Relaxed structures: Nb2CN

In Nb2CN, every Nb atom was replaced by Zr or Ta. Each began in the structure of Nb2CN, and the atoms and the lattice relaxed within its symmetry.

Ta2CN (P4/mmm), unstable to distortion according to a learned potential, relaxed in PBEsol (VASP):
{"group": "P4/mmm", "cell": {"a": 3.118, "c": 4.415}, "sites": [["C", "1c", 0.5, 0.5, 0], ["N", "1b", 0, 0, 0.5], ["Ta", "1a", 0, 0, 0], ["Ta", "1d", 0.5, 0.5, 0.5]]}

Zr2CN (P4/mmm), held on the lattice of Nb2CN, relaxed in PBEsol (VASP):
{"group": "P4/mmm", "cell": {"a": 3.118, "c": 4.42}, "sites": [["C", "1c", 0.5, 0.5, 0], ["N", "1b", 0, 0, 0.5], ["Zr", "1a", 0, 0, 0], ["Zr", "1d", 0.5, 0.5, 0.5]]}
